Rb2NiF5 (Cmcm)

The starting structure is that of Cs2SbF5 (Cmcm), with Sb replaced by Ni, and Cs replaced by Rb.

VASP relaxed the atoms and the lattice in PBE+U, with PBE PAW potentials (F, Ni_pv, Rb_sv), a 520 eV cutoff, Gaussian smearing of 0.05 eV, U = 6.2 eV on Ni d and 4×4×4 k-points along the computed cell's own vectors. r2SCAN was run once at that geometry, with no U, from the same starting spins. The spins are collinear and spin–orbit coupling is left out, so no moment has an orbital part. An atom's moment is the part within a sphere round it, so the atoms' moments needn't add up to the cell's. In a test, such moments on V to Ni lay typically 0.2 to 0.4 μB from measured ordered moments. In a test, a search of spin orders like the one below ended with antiparallel spins for three in four known antiferromagnets, and with parallel ones for seven in eight ferromagnets.

Computing times, on virtual CPUs of a shared Intel Xeon server
Method | k-points | Work | Runs | Total CPU time
PBE+U (VASP) | 4×4×4 | 1 cell of 16 atoms, relaxed | 9 | 4 h
r2SCAN (VASP) | 4×4×4 | 1 cell of 16 atoms, fixed geometry | 1 | 69 min
A total includes any relaxation, mostly from another method's geometry, and further runs for band edges, spin states, other properties or references, whose cells and meshes can differ.

The PBE+U formation energy is against the pure elements, each relaxed by the same method but with no U on Ni. It includes the fitted corrections of Wang et al. (2021) that the Materials Project uses: −0.462 eV for each F and −2.541 eV for each Ni. In a test on known compounds, such values lay typically 0.05 eV per atom from measured enthalpies, and over 0.18 in one case of ten. It doesn't show whether the crystal is stable against other compounds.

The crystal is orthorhombic, Cmcm (No. 63), with a = 6.025 Å, b = 14.546 Å, c = 6.632 Å. These and the sites are of the conventional cell, and the computed one has 16 atoms.

Element | Site | Position | Spin moment in PBE+U (μB) | Spin moment in r2SCAN (μB)
F | 16h | 0.2138, 0.1075, 0.0581 | −0.03 | −0.02
F | 4c | 0, 0.2528, 1/4 | 0.10 | 0.14
Ni | 4c | 0, 0.1198, 1/4 | 1.01 | 0.87
Rb | 4c | 0, 0.2434, 3/4 | 0.00 | 0.00
Rb | 4c | 0, 0.4471, 1/4 | 0.00 | 0.00

Net spin moment of the 16-atom cell: PBE+U gives 2.00 μB, r2SCAN gives 2.00 μB
Formation energy: PBE+U gives −2.524 eV/atom
Volume: PBE+U gives 18.16 Å³ per atom

In PBE+U the state given has parallel spins, and a gap at the computed k-points. Its spins started with sizes of 1 μB on Ni. The crystal was first relaxed from a start with parallel spins, and one other pattern of signs was then tried at that geometry. The first state is the one given. The other had antiparallel spins that cancel, and lay within 1 meV per atom of Ni of it, above or below. So small a difference leaves the true order open. The same was done from high starting moments on Ni, which ended 18 meV per atom higher, with up to 2.3 μB on Ni. The relaxation kept the symmetry of the atoms and their starting spins. Any distortions of under 0.02 Å were then averaged out.